Relaxed structures: Zr6Al2P

Films of Zr6Al2P with (10-10) faces were cut to different thicknesses. Each has the bulk's composition, and bare surfaces. Indices refer to the conventional cell of the ordered crystal (P-62m). The in-plane lattice was held at the bulk's, and all atoms relaxed.

The (10-10) surface of Zr6Al2P (P-62m), 6.5 Å film, relaxed in r2SCAN:
9
Lattice="7.5853 0 0 0 3.6989 0 0 0 18.0902" pbc="T T F"
Zr 5.23 1.849 6.675
Al 7.557 0 6.917
Zr 2.866 0 7.347
Zr 5.68 0 9.045
Zr 0.939 1.849 9.045
P 3.794 1.849 9.045
Zr 2.866 0 10.743
Al 7.557 0 11.173
Zr 5.23 1.849 11.415

The (10-10) surface of Zr6Al2P (P-62m), 6.5 Å film, relaxed in PBEsol:
9
Lattice="7.4917 0 0 0 3.6787 0 0 0 18.0902" pbc="T T F"
Zr 5.157 1.839 6.753
Al 7.472 0 6.938
Zr 2.832 0 7.39
Zr 5.594 0 9.045
Zr 0.962 1.839 9.045
P 3.727 1.839 9.045
Zr 2.832 0 10.701
Al 7.472 0 11.153
Zr 5.157 1.839 11.338

The (10-10) surface of Zr6Al2P (P-62m), 13.0 Å film, relaxed in r2SCAN:
18
Lattice="7.5853 0 0 0 3.6989 0 0 0 24.578" pbc="T T F"
Zr 5.217 1.849 6.671
Al 7.508 0 6.88
Zr 2.84 0 7.329
Zr 0.851 1.849 8.973
P 3.783 1.849 8.982
Zr 5.706 0 9.071
Zr 2.869 0 10.687
Al 0.043 0 11.183
Zr 5.316 1.849 11.634
Zr 1.523 1.849 12.944
Al 3.836 0 13.395
Zr 6.662 0 13.891
Zr 1.914 0 15.507
Zr 4.644 1.849 15.605
P 7.575 1.849 15.596
Zr 6.633 0 17.249
Al 3.715 0 17.698
Zr 1.424 1.849 17.907

The (10-10) surface of Zr6Al2P (P-62m), 13.0 Å film, relaxed in PBEsol:
18
Lattice="7.4917 0 0 0 3.6787 0 0 0 24.578" pbc="T T F"
Zr 5.109 1.839 6.757
Al 7.412 0 6.913
Zr 2.802 0 7.423
Zr 0.874 1.839 9
P 3.741 1.839 9.045
Zr 5.634 0 9.1
Zr 2.844 0 10.715
Al 0.05 0 11.186
Zr 5.246 1.839 11.626
Zr 1.5 1.839 12.952
Al 3.796 0 13.392
Zr 6.59 0 13.863
Zr 1.888 0 15.478
P 7.487 1.839 15.533
Zr 4.62 1.839 15.578
Zr 6.548 0 17.155
Al 3.666 0 17.665
Zr 1.363 1.839 17.821

The (10-10) surface of Zr6Al2P (P-62m), 19.5 Å film, relaxed in r2SCAN:
27
Lattice="7.5853 0 0 0 3.6989 0 0 0 31.0658" pbc="T T F"
Zr 5.209 1.849 6.64
Al 7.5 0 6.843
Zr 2.834 0 7.3
Zr 0.842 1.849 8.933
Zr 5.7 0 9.036
P 3.776 1.849 8.951
Zr 2.856 0 10.645
Al 0.035 0 11.158
Zr 5.302 1.849 11.59
Zr 1.52 1.849 12.933
Al 3.806 0 13.358
Zr 6.641 0 13.858
Zr 1.939 0 15.533
P 0.015 1.849 15.533
Zr 4.613 1.849 15.533
Zr 6.641 0 17.208
Al 3.806 0 17.708
Zr 1.52 1.849 18.133
Zr 5.302 1.849 19.476
Al 0.035 0 19.908
Zr 2.856 0 20.421
Zr 5.7 0 22.03
Zr 0.842 1.849 22.133
P 3.776 1.849 22.115
Zr 2.834 0 23.766
Al 7.5 0 24.223
Zr 5.209 1.849 24.426

The (10-10) surface of Zr6Al2P (P-62m), 19.5 Å film, relaxed in PBEsol:
27
Lattice="7.4917 0 0 0 3.6787 0 0 0 31.0658" pbc="T T F"
Zr 5.106 1.839 6.77
Al 7.407 0 6.921
Zr 2.798 0 7.433
Zr 0.865 1.839 9.001
Zr 5.626 0 9.107
P 3.735 1.839 9.055
Zr 2.827 0 10.711
Al 0.039 0 11.205
Zr 5.232 1.839 11.619
Zr 1.49 1.839 12.981
Al 3.761 0 13.387
Zr 6.56 0 13.877
Zr 1.913 0 15.533
P 0.012 1.839 15.533
Zr 4.577 1.839 15.533
Zr 6.56 0 17.189
Al 3.761 0 17.678
Zr 1.49 1.839 18.085
Zr 5.232 1.839 19.447
Al 0.039 0 19.861
Zr 2.827 0 20.355
Zr 5.626 0 21.959
P 3.735 1.839 22.011
Zr 0.865 1.839 22.065
Zr 2.798 0 23.633
Al 7.407 0 24.145
Zr 5.106 1.839 24.296
